Relaxed structures from a DFT study of interstitial B in SnO2 (P42/mnm)

They can include metastable forms and reference structures, such as a clean host or a free molecule. Learned potentials proposed many of the starting structures, and made any amorphous part.

A periodic cell (BO48Sn24, charge +3), relaxed in r2SCAN:
73
Lattice="9.5187 0 0 0 9.5187 0 0 0 9.6027" pbc="T T T"
O 6.252 1.481 0.001
O 3.304 3.265 0.019
O 1.456 6.251 0.019
O 8.027 8.036 0
O 1.673 1.121 0.09
O 3.087 8.397 0.091
B 2.38 0 0.799
O 3.502 0.707 1.507
O 1.26 8.811 1.508
O 8.632 0.923 1.579
Sn 7.145 2.406 1.605
O 5.676 3.835 1.599
O 0.897 3.871 1.598
O 3.863 5.647 1.597
O 8.602 5.682 1.6
Sn 7.133 7.111 1.605
O 5.646 8.592 1.579
Sn 2.389 2.559 1.675
Sn 2.371 6.959 1.675
O 6.139 1.451 3.144
O 8.139 8.066 3.144
Sn 0.007 0.068 3.218
O 1.458 1.515 3.187
O 3.379 3.295 3.24
O 8.046 3.268 3.211
Sn 9.457 4.749 3.232
Sn 4.821 4.769 3.231
O 1.379 6.225 3.24
O 6.233 6.249 3.211
O 3.304 8 3.188
Sn 4.753 9.448 3.218
O 3.817 0.888 4.772
O 8.574 0.935 4.794
Sn 2.394 2.38 4.824
Sn 7.085 2.357 4.798
O 0.936 3.823 4.788
O 5.682 3.843 4.826
O 3.822 5.693 4.788
O 8.596 5.674 4.827
Sn 2.365 7.138 4.824
Sn 7.193 7.16 4.798
O 0.943 8.629 4.771
O 5.705 8.583 4.794
Sn 0 0.013 6.377
O 1.492 1.435 6.429
O 6.206 1.442 6.412
O 3.313 3.325 6.407
O 8.054 3.301 6.374
Sn 0.022 4.704 6.402
Sn 4.738 4.813 6.402
O 1.446 6.192 6.407
O 6.224 6.215 6.374
O 3.267 8.082 6.429
O 8.072 8.075 6.412
Sn 4.76 9.504 6.377
O 3.897 0.923 8.014
O 8.605 0.999 7.961
Sn 2.449 2.371 7.983
Sn 7.129 2.44 7.969
O 5.648 3.85 7.989
O 8.631 5.667 7.99
Sn 2.311 7.145 7.983
Sn 7.149 7.077 7.969
O 5.674 8.518 7.961
O 0.862 8.593 8.014
O 0.927 3.757 8.057
O 3.832 5.759 8.056
Sn 9.34 0.008 9.525
Sn 4.939 9.508 9.526
O 8.062 3.297 9.601
Sn 4.787 4.752 9.595
Sn 9.492 4.765 9.595
O 6.217 6.22 9.6

A periodic cell (BO48Sn24, charge +1), relaxed in r2SCAN:
73
Lattice="9.5187 0 0 0 9.5187 0 0 0 9.6027" pbc="T T T"
O 8.106 3.309 0.033
O 3.312 8.102 0.035
O 7.812 7.823 0.1
Sn 9.149 9.108 0.512
Sn 2.35 2.353 1.544
O 3.826 0.939 1.568
Sn 7.138 2.421 1.64
O 0.943 3.836 1.565
O 5.682 3.843 1.609
O 3.84 5.673 1.608
O 8.569 5.66 1.625
Sn 2.428 7.132 1.644
O 5.655 8.574 1.626
Sn 6.947 6.953 1.688
O 8.496 0.92 1.859
O 0.942 8.496 1.884
O 3.292 3.286 3.134
Sn 4.771 0.024 3.21
O 1.452 1.464 3.163
O 6.167 1.521 3.225
O 8.072 3.338 3.235
Sn 4.718 4.716 3.223
Sn 0.022 4.774 3.209
O 1.518 6.168 3.227
O 8.035 8.031 3.176
O 3.348 8.063 3.238
Sn 0.004 0.011 3.336
O 6.157 6.164 3.325
Sn 2.404 2.407 4.738
O 8.565 0.947 4.83
O 3.871 0.952 4.806
Sn 7.129 2.419 4.823
O 5.668 3.824 4.816
O 0.957 3.882 4.803
O 3.817 5.66 4.815
O 8.627 5.734 4.812
Sn 2.417 7.13 4.822
Sn 7.186 7.187 4.831
O 0.949 8.574 4.831
O 5.739 8.635 4.811
Sn 0.02 0.026 6.324
O 1.512 1.538 6.308
O 3.369 3.361 6.303
Sn 4.808 0.027 6.403
O 8.072 3.368 6.4
Sn 0.028 4.808 6.403
Sn 4.79 4.792 6.4
O 6.217 6.223 6.373
O 3.382 8.057 6.398
O 6.342 1.417 6.458
O 1.414 6.346 6.46
O 8.09 8.087 6.493
O 8.988 1.16 7.913
Sn 2.505 2.507 7.872
O 1.194 9.006 7.889
O 3.924 0.992 7.988
Sn 7.226 2.429 8.017
O 5.676 3.806 7.999
O 0.995 3.932 7.99
O 3.8 5.668 8.002
O 8.561 5.679 8.013
Sn 7.05 7.053 8.004
Sn 2.432 7.225 8.016
O 5.68 8.567 8.014
B 0.637 0.621 8.672
O 1.503 1.508 9.335
Sn 4.799 0.021 9.601
O 6.368 1.384 9.599
O 3.299 3.292 9.594
Sn 4.718 4.711 9.6
Sn 0.018 4.803 9.6
O 6.117 6.124 9.6
O 1.369 6.387 9.6

A periodic cell (BO48Sn24, charge -1), relaxed in r2SCAN:
73
Lattice="9.5187 0 0 0 9.5187 0 0 0 9.6027" pbc="T T T"
Sn 4.775 0.02 0.006
O 6.214 1.482 0.016
O 8.132 3.258 0.012
Sn 0.021 4.777 0.001
O 1.477 6.223 0.017
O 7.956 7.946 0.034
O 3.267 8.123 0.014
Sn 9.324 9.315 0.108
B 1.242 1.277 0.285
O 3.946 0.959 1.624
Sn 2.417 2.411 1.628
Sn 7.132 2.378 1.634
O 0.963 3.946 1.619
O 5.712 3.867 1.601
O 3.865 5.703 1.601
O 8.555 5.667 1.603
Sn 2.383 7.128 1.635
Sn 7.082 7.08 1.646
O 5.674 8.558 1.605
O 8.355 0.794 1.78
O 0.807 8.364 1.777
Sn 4.794 0.005 3.211
O 1.427 1.427 3.244
O 3.322 3.317 3.189
O 8.089 3.313 3.212
Sn 0.008 4.789 3.209
Sn 4.769 4.766 3.209
O 6.202 6.208 3.248
O 8.033 8.025 3.223
O 3.321 8.085 3.212
O 6.159 1.53 3.257
O 1.524 6.164 3.256
Sn 9.499 9.497 3.254
Sn 2.358 2.357 4.734
O 3.845 0.925 4.791
Sn 7.173 2.394 4.818
O 0.929 3.848 4.793
O 5.753 3.889 4.792
O 3.885 5.744 4.792
O 8.59 5.684 4.813
Sn 2.396 7.173 4.816
Sn 7.169 7.168 4.822
O 5.692 8.597 4.817
O 8.575 0.904 4.851
O 0.907 8.578 4.851
O 3.4 3.389 6.208
O 1.511 1.503 6.292
Sn 4.774 0.029 6.399
O 6.187 1.511 6.388
O 8.112 3.297 6.43
Sn 0.024 4.783 6.396
Sn 4.824 4.822 6.37
O 1.503 6.201 6.384
O 6.234 6.24 6.397
O 3.308 8.101 6.428
O 8.07 8.059 6.41
Sn 0.048 0.049 6.469
Sn 2.615 2.621 7.828
O 8.41 0.773 7.984
O 3.932 1.013 7.986
Sn 7.157 2.359 8.009
O 5.7 3.841 7.976
O 1.032 3.973 7.975
O 3.839 5.691 7.977
O 8.573 5.669 8.007
Sn 7.13 7.135 7.984
Sn 2.363 7.153 8.009
O 0.798 8.433 7.987
O 5.67 8.584 8.008
O 1.337 1.445 8.622
O 3.369 3.359 9.565
Sn 4.786 4.781 9.589
O 6.195 6.203 9.59

A periodic cell (BO96Sn48, charge +3), relaxed in r2SCAN:
145
Lattice="-9.5187 -9.5187 0 9.5187 -9.5187 0 0 -9.5187 9.6027" pbc="T T T"
Sn 4.767 -14.27 0.004
O 1.451 -12.845 0.006
O 3.309 -10.989 0.007
Sn -0.002 -9.508 0.001
Sn 4.76 -9.529 0.001
O -3.3 -8.019 0.01
O 1.45 -8.048 0.007
O -6.222 -6.269 0.017
O -1.462 -6.205 0.004
O 3.308 -6.192 0.006
Sn -0.008 -4.766 0.004
O -3.298 -3.314 0.004
O 1.461 -3.249 0.017
O -1.46 -1.499 0.01
O -6.425 -10.632 0.088
O -7.854 -8.405 0.088
B -7.14 -9.519 0.8
O -8.253 -10.233 1.513
O -6.026 -8.804 1.512
O -0.87 -18.119 1.584
Sn -2.387 -16.65 1.597
O -3.825 -15.196 1.597
O 0.88 -15.198 1.591
O -5.64 -13.357 1.591
O -0.935 -13.36 1.597
O 3.815 -13.384 1.609
Sn -2.373 -11.906 1.597
Sn 2.369 -11.9 1.599
Sn 7.128 -11.918 1.611
O -3.89 -10.436 1.583
O 0.909 -10.448 1.593
O 5.706 -10.447 1.595
O -0.947 -8.59 1.595
O 3.849 -8.59 1.594
Sn -2.369 -7.119 1.61
Sn 2.39 -7.138 1.6
O -3.849 -5.69 1.603
O 0.943 -5.653 1.609
O -0.911 -3.829 1.603
Sn 2.383 -16.474 1.679
Sn -7.142 -12.081 1.679
O -1.358 -20.493 3.157
Sn 0.01 -18.971 3.242
O -3.277 -17.598 3.19
O 1.456 -17.522 3.196
O -6.206 -15.726 3.195
O -1.442 -15.75 3.195
O 3.368 -15.742 3.248
Sn -4.73 -14.299 3.217
Sn -0.03 -14.257 3.217
Sn 4.792 -14.245 3.214
O -8.128 -12.814 3.248
O -3.317 -12.806 3.195
O 1.445 -12.829 3.195
O 6.248 -12.809 3.219
O -6.216 -11.034 3.196
O -1.483 -10.958 3.19
O 3.308 -10.976 3.19
Sn -4.77 -9.585 3.242
Sn -0.012 -9.511 3.182
Sn 4.77 -9.526 3.182
O -3.401 -8.063 3.157
O 1.45 -8.061 3.19
O -1.49 -6.228 3.219
Sn -0.033 -4.792 3.215
O -0.914 -22.886 4.814
Sn -2.328 -21.401 4.802
Sn 2.374 -21.432 4.844
O -3.806 -19.966 4.78
O 0.957 -19.931 4.792
O -0.915 -18.099 4.824
O 3.802 -18.143 4.791
Sn -2.382 -16.661 4.8
Sn 7.088 -16.673 4.802
Sn 2.385 -16.643 4.844
O -3.825 -15.207 4.813
O 0.932 -15.191 4.795
O 5.672 -15.189 4.814
O -5.692 -13.365 4.795
O -0.936 -13.348 4.812
O 3.833 -13.326 4.797
Sn -2.378 -11.895 4.8
Sn 2.371 -11.884 4.78
O -3.845 -10.457 4.823
O 0.912 -10.437 4.782
O -0.954 -8.59 4.78
O 3.846 -8.601 4.781
Sn 2.387 -7.153 4.78
O 0.926 -5.711 4.797
Sn 0.016 -23.848 6.402
O 1.451 -22.371 6.423
O -1.428 -20.491 6.407
O 3.297 -20.504 6.422
Sn -4.745 -19.042 6.359
Sn 0.014 -19.029 6.423
Sn 4.745 -19.045 6.423
O -3.293 -17.59 6.409
O 1.461 -17.57 6.422
O 6.187 -17.584 6.407
O -6.201 -15.743 6.38
O -1.45 -15.723 6.391
O 3.308 -15.704 6.423
O 8.05 -15.744 6.389
Sn -4.763 -14.276 6.403
Sn 0.003 -14.28 6.403
Sn 4.743 -14.227 6.402
O -3.31 -12.833 6.391
O 1.441 -12.813 6.38
O 6.228 -12.812 6.39
O -1.467 -10.966 6.409
O 3.273 -10.941 6.412
Sn -0.016 -9.513 6.36
O 1.485 -8.097 6.412
O 0.923 -24.818 8.046
O -0.912 -22.906 7.985
O 3.818 -22.9 8.014
Sn -2.347 -21.45 7.989
Sn 2.372 -21.428 8.022
O -3.844 -20.026 7.955
O 0.922 -19.966 8.014
O 5.69 -19.971 8.009
O -5.623 -18.113 8.007
O -0.932 -18.103 8.009
O 3.836 -18.108 8.014
O 8.602 -18.048 7.956
Sn -7.074 -16.668 7.962
Sn -2.359 -16.628 7.986
Sn 2.386 -16.646 8.021
Sn 7.106 -16.625 7.989
O -3.852 -15.215 8.009
O 0.94 -15.175 8.014
O 5.67 -15.168 7.985
O -0.908 -13.341 8.009
O 3.835 -13.257 8.047
Sn -2.401 -11.928 7.986
Sn 2.313 -11.888 7.961
O 0.863 -10.442 8.008
Sn -4.577 -19.04 9.524
Sn 9.335 -19.034 9.524
O -1.449 -25.266 9.6
Sn -0.02 -23.785 9.593
O -3.311 -22.328 9.6
O -1.486 -20.473 9.595
O 6.245 -17.601 9.595
Sn 4.779 -14.289 9.593

A periodic cell (BO48Sn24, charge +3), relaxed in HSE06:
73
Lattice="9.5187 0 0 0 9.5187 0 0 0 9.6027" pbc="T T T"
O 6.251 1.479 0.001
O 3.294 3.264 0.025
O 8.058 3.296 -0.001
O 1.466 6.253 0.025
O 8.028 8.037 0.001
O 1.669 1.117 0.09
O 3.09 8.401 0.09
B 2.38 0 0.799
O 3.497 0.71 1.507
O 1.264 8.808 1.508
O 8.633 0.913 1.573
Sn 7.142 2.405 1.605
O 5.676 3.839 1.599
O 0.899 3.87 1.597
O 3.861 5.648 1.597
O 8.602 5.678 1.599
Sn 7.136 7.112 1.605
O 5.645 8.603 1.573
Sn 2.381 2.558 1.678
Sn 2.379 6.96 1.678
O 6.144 1.446 3.145
O 8.135 8.071 3.145
Sn 0.003 0.074 3.223
O 1.454 1.521 3.189
O 3.368 3.298 3.233
O 8.043 3.268 3.205
Sn 9.458 4.748 3.232
Sn 4.82 4.769 3.232
O 1.391 6.221 3.233
O 6.235 6.249 3.205
O 3.307 7.995 3.19
Sn 4.757 9.442 3.223
O 3.821 0.885 4.771
O 8.575 0.935 4.797
Sn 2.395 2.379 4.823
Sn 7.088 2.363 4.798
O 0.932 3.824 4.793
O 5.681 3.845 4.821
O 3.827 5.692 4.793
O 8.598 5.671 4.821
Sn 2.365 7.138 4.823
Sn 7.191 7.154 4.798
O 0.939 8.632 4.771
O 5.704 8.582 4.797
Sn 0 0.014 6.377
O 1.495 1.44 6.43
O 6.206 1.446 6.408
O 3.314 3.324 6.403
O 8.052 3.3 6.38
Sn 0.016 4.707 6.402
Sn 4.744 4.81 6.402
O 1.445 6.193 6.403
O 6.226 6.216 6.38
O 3.265 8.077 6.43
O 8.072 8.071 6.408
Sn 4.759 9.503 6.377
O 3.902 0.926 8.011
O 8.601 0.988 7.967
Sn 2.455 2.377 7.978
Sn 7.128 2.439 7.969
O 5.648 3.853 7.995
O 8.631 5.663 7.995
Sn 2.305 7.14 7.978
Sn 7.15 7.077 7.969
O 5.678 8.529 7.967
O 0.857 8.59 8.011
O 0.932 3.762 8.056
O 3.827 5.755 8.055
Sn 9.34 0.001 9.522
Sn 4.938 9.516 9.523
Sn 4.785 4.755 9.595
Sn 9.493 4.761 9.596
O 6.22 6.221 9.602

A periodic cell (BO48Sn24, charge +2, net moment 1 μB), relaxed in HSE06:
73
Lattice="9.5187 0 0 0 9.5187 0 0 0 9.6027" pbc="T T T"
O 6.253 1.48 -0.001
O 3.299 3.268 0.025
O 1.461 6.249 0.025
O 8.027 8.038 0
O 1.668 1.114 0.088
O 3.094 8.403 0.088
B 2.381 9.517 0.798
O 3.493 0.711 1.51
O 1.266 8.806 1.506
O 8.629 0.918 1.574
Sn 7.144 2.406 1.605
O 5.68 3.837 1.599
O 0.9 3.871 1.597
O 3.86 5.647 1.599
O 8.598 5.679 1.601
Sn 7.135 7.112 1.605
O 5.649 8.598 1.571
Sn 2.384 2.559 1.678
Sn 2.376 6.958 1.679
O 6.142 1.447 3.145
O 8.136 8.07 3.146
Sn 0.003 0.075 3.222
O 1.451 1.523 3.191
O 3.372 3.299 3.236
O 8.044 3.271 3.208
Sn 9.457 4.748 3.233
Sn 4.821 4.768 3.232
O 1.388 6.218 3.236
O 6.234 6.246 3.208
O 3.309 7.994 3.192
Sn 4.756 9.443 3.221
O 3.82 0.887 4.773
O 8.571 0.935 4.798
Sn 2.394 2.379 4.824
Sn 7.087 2.362 4.798
O 0.934 3.824 4.792
O 5.682 3.844 4.823
O 3.825 5.692 4.794
O 8.596 5.673 4.825
Sn 2.366 7.138 4.825
Sn 7.191 7.155 4.798
O 0.94 8.63 4.771
O 5.707 8.582 4.796
Sn 0.001 0.013 6.376
O 1.493 1.439 6.429
O 6.206 1.445 6.408
O 3.314 3.327 6.404
O 8.053 3.302 6.377
Sn 0.018 4.706 6.403
Sn 4.742 4.811 6.403
O 1.445 6.19 6.404
O 6.225 6.215 6.378
O 3.267 8.078 6.43
O 8.072 8.072 6.408
Sn 4.759 9.504 6.377
O 3.905 0.929 8.01
O 8.599 0.992 7.965
Sn 2.455 2.376 7.979
Sn 7.129 2.441 7.968
O 5.652 3.853 7.992
O 8.627 5.665 7.994
Sn 2.304 7.141 7.979
Sn 7.15 7.077 7.969
O 5.68 8.525 7.963
O 0.855 8.588 8.008
O 0.932 3.76 8.054
O 3.828 5.757 8.057
Sn 9.339 0.003 9.522
Sn 4.941 9.514 9.521
O 8.06 3.3 9.601
Sn 4.786 4.754 9.595
Sn 9.493 4.763 9.595
O 6.219 6.217 9.601

A periodic cell (BO48Sn24, charge +1), relaxed in HSE06:
73
Lattice="9.5187 0 0 0 9.5187 0 0 0 9.6027" pbc="T T T"
O 8.103 3.303 0.033
O 6.126 6.131 0.004
O 3.306 8.099 0.033
O 7.815 7.826 0.107
Sn 9.146 9.108 0.527
Sn 2.363 2.365 1.544
O 3.827 0.936 1.567
Sn 7.132 2.422 1.64
O 0.94 3.836 1.564
O 5.678 3.844 1.609
O 3.844 5.668 1.607
O 8.573 5.654 1.623
Sn 2.432 7.127 1.643
O 5.65 8.577 1.624
Sn 6.95 6.956 1.696
O 8.491 0.908 1.868
O 0.927 8.486 1.892
O 3.292 3.287 3.14
Sn 4.771 0.021 3.211
O 1.455 1.466 3.152
O 6.17 1.521 3.225
O 8.068 3.333 3.231
Sn 4.719 4.717 3.222
Sn 0.019 4.773 3.21
O 1.52 6.171 3.226
O 8.032 8.029 3.184
O 3.342 8.06 3.236
O 6.16 6.165 3.32
Sn 0.004 0.01 3.351
Sn 2.402 2.406 4.736
O 3.875 0.948 4.802
O 8.57 0.948 4.836
Sn 7.128 2.421 4.821
O 5.666 3.83 4.817
O 0.952 3.885 4.801
O 3.824 5.659 4.816
O 8.627 5.729 4.814
Sn 2.419 7.13 4.822
Sn 7.186 7.187 4.83
O 0.949 8.579 4.836
O 5.734 8.635 4.814
Sn 0.023 0.027 6.325
O 1.518 1.542 6.301
O 3.365 3.359 6.304
Sn 4.807 0.029 6.402
O 8.067 3.367 6.401
Sn 0.028 4.809 6.402
Sn 4.787 4.79 6.406
O 6.22 6.226 6.375
O 3.379 8.056 6.399
O 6.34 1.429 6.457
O 1.425 6.344 6.457
O 8.087 8.085 6.49
O 8.99 1.159 7.902
Sn 2.501 2.504 7.866
O 1.19 9.007 7.881
O 3.927 0.987 7.985
Sn 7.22 2.433 8.017
O 5.678 3.813 8
O 0.99 3.935 7.988
O 3.809 5.67 8.004
O 8.567 5.681 8.014
Sn 7.051 7.055 8.002
Sn 2.437 7.22 8.014
O 5.681 8.573 8.015
B 0.631 0.615 8.671
O 1.505 1.51 9.323
Sn 4.795 0.021 9.599
O 6.365 1.391 9.599
O 3.298 3.293 9.586
Sn 4.722 4.716 9.597
Sn 0.017 4.798 9.599
O 1.378 6.383 9.601

A periodic cell (BO48Sn24, charge -1), relaxed in HSE06:
73
Lattice="9.5187 0 0 0 9.5187 0 0 0 9.6027" pbc="T T T"
Sn 4.774 0.013 0.004
O 6.218 1.481 0.016
O 8.127 3.251 0.011
Sn 0.015 4.775 0.001
O 1.475 6.228 0.016
O 7.953 7.943 0.036
O 3.258 8.119 0.012
Sn 9.313 9.303 0.099
B 1.247 1.28 0.278
O 3.945 0.947 1.621
Sn 2.427 2.418 1.643
Sn 7.135 2.374 1.637
O 0.954 3.945 1.616
O 5.71 3.863 1.602
O 3.861 5.703 1.601
O 8.559 5.668 1.605
Sn 2.378 7.132 1.637
O 5.674 8.562 1.607
Sn 7.079 7.077 1.652
O 8.367 0.789 1.782
O 0.799 8.373 1.78
Sn 4.79 0.003 3.213
O 1.431 1.432 3.245
O 3.322 3.317 3.196
O 8.085 3.309 3.212
Sn 0.006 4.785 3.209
Sn 4.77 4.768 3.203
O 6.204 6.209 3.247
O 8.032 8.024 3.226
O 3.316 8.079 3.213
O 6.162 1.526 3.254
O 1.522 6.167 3.253
Sn 9.502 9.502 3.269
Sn 2.358 2.357 4.736
O 3.85 0.921 4.793
Sn 7.168 2.392 4.815
O 0.927 3.853 4.793
O 5.745 3.892 4.792
O 3.888 5.737 4.791
O 8.594 5.682 4.813
Sn 2.394 7.168 4.814
Sn 7.168 7.167 4.82
O 5.689 8.6 4.819
O 8.574 0.905 4.856
O 0.908 8.578 4.854
O 3.401 3.39 6.212
O 1.518 1.508 6.29
Sn 4.773 0.025 6.401
O 6.189 1.51 6.387
O 8.103 3.296 6.426
Sn 0.022 4.78 6.397
Sn 4.826 4.824 6.372
O 1.502 6.203 6.383
O 6.236 6.242 6.397
O 3.307 8.094 6.424
O 8.067 8.055 6.409
Sn 0.052 0.053 6.463
Sn 2.627 2.631 7.825
O 8.418 0.78 7.976
O 3.937 1.011 7.986
Sn 7.153 2.359 8.005
O 5.699 3.848 7.98
O 1.029 3.978 7.976
O 3.845 5.691 7.98
O 8.579 5.669 8.008
Sn 7.132 7.135 7.981
Sn 2.364 7.15 8.004
O 0.805 8.441 7.979
O 5.672 8.588 8.009
O 1.348 1.458 8.616
O 3.366 3.357 9.564
Sn 4.784 4.781 9.594
O 6.199 6.206 9.59

A periodic cell (BO48Sn24, charge +3), relaxed in DD-RSH-CAM:
73
Lattice="9.5187 0 0 0 9.5187 0 0 0 9.6027" pbc="T T T"
O 6.249 1.48 0.002
O 3.283 3.263 0.027
O 8.055 3.294 0
O 6.223 6.223 0
O 1.478 6.254 0.027
O 8.03 8.037 0.002
O 1.666 1.106 0.091
O 3.093 8.412 0.091
B 2.38 -0.001 0.799
O 3.486 0.713 1.506
O 1.274 8.804 1.507
O 8.635 0.902 1.571
Sn 7.139 2.403 1.604
O 5.675 3.842 1.598
O 0.899 3.868 1.597
O 3.861 5.65 1.596
O 8.604 5.675 1.598
Sn 7.14 7.114 1.604
O 5.643 8.615 1.571
Sn 2.371 2.549 1.675
Sn 2.388 6.968 1.675
O 6.154 1.444 3.149
O 8.124 8.073 3.149
Sn 9.514 0.076 3.225
O 1.447 1.524 3.195
O 3.349 3.304 3.228
O 8.042 3.27 3.202
Sn 4.814 4.767 3.228
Sn 9.465 4.75 3.228
O 1.411 6.214 3.228
O 6.237 6.247 3.202
O 3.313 7.992 3.195
Sn 4.764 9.441 3.225
O 3.827 0.884 4.77
O 8.58 0.936 4.801
Sn 2.391 2.38 4.822
Sn 7.093 2.366 4.798
O 0.923 3.826 4.796
O 5.682 3.849 4.815
O 3.837 5.691 4.796
O 8.597 5.668 4.814
Sn 2.369 7.137 4.822
Sn 7.186 7.15 4.798
O 0.933 8.633 4.77
O 5.699 8.581 4.801
Sn -0.001 0.01 6.378
O 1.495 1.446 6.43
O 6.207 1.456 6.404
O 3.317 3.318 6.399
O 8.049 3.301 6.386
Sn 0.013 4.712 6.402
Sn 4.747 4.805 6.402
O 1.443 6.199 6.399
O 6.23 6.215 6.386
O 3.265 8.071 6.431
O 8.071 8.061 6.404
Sn 4.761 9.506 6.378
O 3.905 0.932 8.005
O 8.595 0.968 7.972
Sn 2.457 2.383 7.976
Sn 7.131 2.433 7.973
O 5.65 3.856 7.999
O 8.629 5.661 7.998
Sn 2.303 7.134 7.976
Sn 7.148 7.084 7.973
O 5.684 8.549 7.972
O 0.854 8.584 8.006
O 0.935 3.773 8.052
O 3.825 5.743 8.052
Sn 4.929 0.007 9.526
Sn 9.349 9.509 9.525
Sn 4.784 4.759 9.597
Sn 9.495 4.758 9.597

A periodic cell (BO48Sn24, charge +2, net moment 1 μB), relaxed in DD-RSH-CAM:
73
Lattice="9.5187 0 0 0 9.5187 0 0 0 9.6027" pbc="T T T"
O 6.25 1.481 0
O 3.287 3.266 0.027
O 1.473 6.251 0.027
O 8.03 8.036 0.001
O 1.665 1.103 0.089
O 3.097 8.415 0.089
B 2.381 9.517 0.798
O 3.482 0.714 1.509
O 1.277 8.802 1.504
O 8.632 0.906 1.572
Sn 7.141 2.404 1.604
O 5.678 3.84 1.598
O 0.899 3.868 1.596
O 3.861 5.649 1.599
O 8.6 5.677 1.6
Sn 7.137 7.114 1.605
O 5.647 8.61 1.569
Sn 2.373 2.55 1.676
Sn 2.386 6.966 1.676
O 6.154 1.444 3.149
O 8.124 8.072 3.149
Sn 9.513 0.076 3.225
O 1.444 1.526 3.196
O 3.352 3.305 3.231
O 8.043 3.273 3.204
Sn 4.814 4.766 3.229
Sn 9.464 4.751 3.229
O 1.408 6.211 3.231
O 6.235 6.244 3.204
O 3.315 7.991 3.197
Sn 4.763 9.442 3.224
O 3.825 0.887 4.772
O 8.577 0.937 4.803
Sn 2.39 2.38 4.823
Sn 7.092 2.365 4.798
O 0.924 3.825 4.795
O 5.683 3.847 4.816
O 3.835 5.691 4.798
O 8.595 5.67 4.818
Sn 2.369 7.138 4.824
Sn 7.185 7.151 4.798
O 0.934 8.63 4.769
O 5.701 8.58 4.8
Sn 0 0.009 6.378
O 1.492 1.444 6.43
O 6.207 1.455 6.404
O 3.317 3.321 6.4
O 8.05 3.302 6.384
Sn 0.014 4.712 6.403
Sn 4.746 4.805 6.403
O 1.443 6.196 6.4
O 6.228 6.215 6.385
O 3.267 8.073 6.431
O 8.072 8.062 6.404
Sn 4.76 9.507 6.377
O 3.907 0.935 8.005
O 8.593 0.971 7.971
Sn 2.456 2.383 7.977
Sn 7.132 2.434 7.972
O 5.654 3.854 7.995
O 8.625 5.663 7.997
Sn 2.304 7.134 7.977
Sn 7.147 7.083 7.972
O 5.686 8.546 7.968
O 0.853 8.582 8.003
O 0.935 3.773 8.05
O 3.825 5.745 8.053
Sn 4.932 0.006 9.524
Sn 9.348 9.511 9.525
O 8.057 3.298 9.601
Sn 4.784 4.757 9.596
Sn 9.495 4.76 9.596
O 6.222 6.22 9.601

A periodic cell (BO48Sn24, charge +1), relaxed in DD-RSH-CAM:
73
Lattice="9.5187 0 0 0 9.5187 0 0 0 9.6027" pbc="T T T"
O 8.096 3.299 0.031
O 6.131 6.134 0.008
O 3.301 8.094 0.032
O 7.821 7.828 0.119
Sn 9.148 9.119 0.541
Sn 2.375 2.377 1.546
O 3.827 0.938 1.564
Sn 7.127 2.418 1.641
O 0.94 3.833 1.563
O 5.67 3.841 1.611
O 8.575 5.646 1.625
O 3.842 5.664 1.61
Sn 2.425 7.121 1.643
O 5.642 8.579 1.626
Sn 6.957 6.962 1.694
O 8.472 0.888 1.883
O 0.901 8.465 1.902
O 1.463 1.47 3.147
O 3.296 3.292 3.147
Sn 4.769 0.021 3.212
O 6.175 1.519 3.229
O 8.065 3.327 3.229
Sn 4.725 4.722 3.223
Sn 0.019 4.771 3.21
O 1.52 6.173 3.23
O 8.023 8.023 3.2
O 3.333 8.059 3.231
O 6.165 6.169 3.309
Sn 0.008 0.013 3.353
Sn 2.405 2.408 4.733
O 3.88 0.945 4.798
O 8.581 0.949 4.836
Sn 7.131 2.422 4.823
O 5.671 3.838 4.816
O 0.947 3.887 4.797
O 3.835 5.666 4.815
O 8.623 5.721 4.815
Sn 2.421 7.131 4.822
Sn 7.178 7.179 4.838
O 0.949 8.588 4.837
O 5.723 8.629 4.816
Sn 0.026 0.029 6.326
O 1.531 1.548 6.29
O 3.365 3.361 6.31
Sn 4.808 0.026 6.403
O 8.064 3.365 6.403
Sn 0.026 4.81 6.402
Sn 4.788 4.789 6.404
O 6.222 6.226 6.387
O 3.373 8.057 6.402
O 6.329 1.444 6.452
O 1.442 6.332 6.453
O 8.082 8.081 6.483
O 8.993 1.155 7.886
Sn 2.497 2.499 7.862
O 1.181 9.007 7.869
O 3.931 0.98 7.98
Sn 7.213 2.437 8.014
O 5.681 3.826 8.002
O 0.982 3.938 7.982
O 3.824 5.676 8.004
O 8.573 5.686 8.02
Sn 7.058 7.06 8.006
Sn 2.44 7.213 8.014
O 5.685 8.576 8.02
B 0.626 0.612 8.662
O 1.51 1.514 9.296
Sn 4.79 0.02 9.599
O 6.35 1.407 9.6
O 3.299 3.296 9.581
Sn 4.727 4.722 9.598
Sn 0.017 4.792 9.599
O 1.398 6.362 9.6
